Bi5As3Te6 (Pm)

This crystal was modelled from Bi4Te3 (R-3m) by replacing 37.5% of the Bi by As in an ordered pattern.

We optimised the atoms and lattice with plane-wave PBEsol in VASP, keeping the symmetry. For comparison we relaxed it with the machine-learned potential PET-OMat-S+D3(BJ).

Computing times, on virtual CPUs of a shared Intel Xeon server
Method | k-points | One run
PBEsol (VASP) | 6×4×2 | 3.9 min on 2 CPUs
HSE06 (VASP) | 4×2×1 | 3.6 min on 8 CPUs
PET-OMat-S+D3(BJ) | n/a | under 1 s on 1 CPU
One run is the wall time to compute the 14-atom cell from scratch, at fixed geometry with those k-points, plus any analysis of its bands, orbitals and charges, which differs between methods.

data_Bi5As3Te6
_symmetry_space_group_name_H-M 'Pm'
_symmetry_Int_Tables_number 6
_cell_length_a 7.43
_cell_length_b 4.281
_cell_length_c 13.755
_cell_angle_alpha 90
_cell_angle_beta 100.59
_cell_angle_gamma 90
loop_
_atom_site_label
_atom_site_fract_x
_atom_site_fract_y
_atom_site_fract_z
Te1 0.0033 0 0.0011
Te2 0.5016 0.5 0.9962
Te3 0.4024 0 0.2576
Te4 0.9462 0.5 0.2652
Te5 0.6108 0 0.7513
Te6 0.0424 0.5 0.7326
As1 0.6363 0.5 0.437
Bi1 0.1584 0 0.4412
Bi2 0.3805 0.5 0.5653
Bi3 0.8278 0 0.5432
As2 0.7871 0.5 0.8698
Bi4 0.2753 0 0.8529
As3 0.212 0.5 0.1475
Bi5 0.716 0 0.1391

Formation energy (eV/atom): PBEsol gives −0.051, PET-OMat-S+D3(BJ) gives −0.052
Volume per atom (Å³): PBEsol gives 30.72, PET-OMat-S+D3(BJ) gives 30.53
Bulk modulus (GPa): PET-OMat-S+D3(BJ) gives 42

It has no band gap in PBEsol.

At 0 K, PET-OMat-S+D3(BJ) finds no imaginary vibration in a supercell of 28 atoms. Its PBEsol energy of mixing from Bi4Te3 and As4Te3 in the R-3m structure is +41 meV/atom.